Relaxed structures: Fe7Co5Ni2

The amount of Al in Fe7Co5Ni2 was varied, by putting it in place of one Co atom (site 2 of 3) in cells of 28 and 14 atoms. In each cell the atoms and the lattice relaxed.

Fe7Co5Ni2 (P4/mmm), spin-polarized, relaxed in HISS:
{"group": "P4/mmm", "cell": {"a": 2.865, "c": 20.344}, "sites": [["Co", "1c", 0.5, 0.5, 0], ["Co", "2h", 0.5, 0.5, 0.1412], ["Co", "2h", 0.5, 0.5, 0.2823], ["Fe", "1b", 0, 0, 0.5], ["Fe", "2g", 0, 0, 0.0706], ["Fe", "2g", 0, 0, 0.2118], ["Fe", "2g", 0, 0, 0.3532], ["Ni", "2h", 0.5, 0.5, 0.4211]]}

Al substituting for Co (site 2 of 3) in Fe7Co5Ni2 (P4/mmm), 10% Al, spin-polarized, relaxed in r2SCAN:
28
Lattice="-2.7927 2.7927 0 -2.7927 -2.7927 0 2.7927 0 20.7391" pbc="T T T"
Fe -2.793 0 1.352
Fe 0 0 1.352
Al -1.396 -1.396 2.913
Co -1.396 1.396 2.908
Fe -2.793 0 4.475
Fe 0 0 4.475
Co -1.396 -1.396 5.909
Co -1.396 1.396 5.918
Fe -2.793 0 7.348
Fe 0 0 7.348
Ni -1.396 -1.396 8.777
Ni -1.396 1.396 8.778
Fe -2.793 0 10.4
Fe 0 0 10.4
Ni -1.396 -1.396 12.018
Ni -1.396 1.396 12.022
Fe -2.793 0 13.454
Fe 0 0 13.454
Co -1.396 -1.396 14.886
Co -1.396 1.396 14.887
Fe -2.793 0 16.339
Fe 0 0 16.339
Co -1.396 -1.396 17.78
Co -1.396 1.396 17.782
Fe -2.793 0 19.221
Fe 0 0 19.221
Co -1.396 -1.396 20.659
Co -1.396 1.396 20.672

Al substituting for Co (site 2 of 3) in Fe7Co5Ni2 (P4/mmm), 10% Al, spin-polarized, relaxed in PBEsol:
28
Lattice="-2.6833 2.6833 0 -2.6833 -2.6833 0 2.6833 0 21.4845" pbc="T T T"
Fe -2.683 0 1.404
Fe 0 0 1.404
Al -1.342 -1.342 3.006
Co -1.342 1.342 3.023
Fe -2.683 0 4.613
Fe 0 0 4.613
Co -1.342 -1.342 6.069
Co -1.342 1.342 6.094
Fe -2.683 0 7.601
Fe 0 0 7.601
Ni -1.342 -1.342 9.172
Ni -1.342 1.342 9.169
Fe -2.683 0 10.776
Fe 0 0 10.776
Ni -1.342 -1.342 12.38
Ni -1.342 1.342 12.382
Fe -2.683 0 13.954
Fe 0 0 13.954
Co -1.342 -1.342 15.469
Co -1.342 1.342 15.469
Fe -2.683 0 16.937
Fe 0 0 16.937
Co -1.342 -1.342 18.428
Co -1.342 1.342 18.429
Fe -2.683 0 19.912
Fe 0 0 19.912
Co -1.342 -1.342 21.382
Co -1.342 1.342 21.401

Al substituting for Co (site 2 of 3) in Fe7Co5Ni2 (P4/mmm), 20% Al, spin-polarized, relaxed in r2SCAN (doubtful):
14
Lattice="2.8042 0 0 0 2.8042 0 0 0 20.701" pbc="T T T"
Fe 0 0 1.294
Al 1.402 1.402 2.905
Fe 0 0 4.526
Co 1.402 1.402 5.952
Fe 0 0 7.374
Ni 1.402 1.402 8.793
Fe 0 0 10.395
Ni 1.402 1.402 11.997
Fe 0 0 13.416
Co 1.402 1.402 14.843
Fe 0 0 16.291
Co 1.402 1.402 17.722
Fe 0 0 19.158
Co 1.402 1.402 20.592

Al substituting for Co (site 2 of 3) in Fe7Co5Ni2 (P4/mmm), 20% Al, spin-polarized, relaxed in PBEsol:
14
Lattice="2.7017 0 0 0 2.7017 0 0 0 21.3038" pbc="T T T"
Fe 0 0 1.352
Al 1.351 1.351 2.984
Fe 0 0 4.618
Co 1.351 1.351 6.079
Fe 0 0 7.566
Ni 1.351 1.351 9.105
Fe 0 0 10.697
Ni 1.351 1.351 12.286
Fe 0 0 13.833
Co 1.351 1.351 15.326
Fe 0 0 16.78
Co 1.351 1.351 18.26
Fe 0 0 19.721
Co 1.351 1.351 21.172

Al substituting for Co (site 2 of 3) in Fe7Co5Ni2 (P4/mmm), 20% Al, spin-polarized, relaxed in HSE06:
14
Lattice="2.8392 0 0 0 2.8392 0 0 0 21.1283" pbc="T T T"
Fe 0 0 1.283
Al 1.42 1.42 2.95
Fe 0 0 4.626
Co 1.42 1.42 6.069
Fe 0 0 7.501
Ni 1.42 1.42 8.908
Fe 0 0 10.623
Ni 1.42 1.42 12.339
Fe 0 0 13.738
Co 1.42 1.42 15.181
Fe 0 0 16.641
Co 1.42 1.42 18.082
Fe 0 0 19.536
Co 1.42 1.42 20.985

Al substituting for Co (site 2 of 3) in Fe7Co5Ni2 (P4/mmm), 20% Al, spin-polarized, relaxed in HISS:
14
Lattice="2.8578 0 0 0 2.8578 0 0 0 21.1106" pbc="T T T"
Fe 0 0 1.248
Al 1.429 1.429 2.871
Fe 0 0 4.62
Co 1.429 1.429 6.122
Fe 0 0 7.525
Ni 1.429 1.429 8.903
Fe 0 0 10.63
Ni 1.429 1.429 12.376
Fe 0 0 13.727
Co 1.429 1.429 15.182
Fe 0 0 16.619
Co 1.429 1.429 18.061
Fe 0 0 19.501
Co 1.429 1.429 20.945
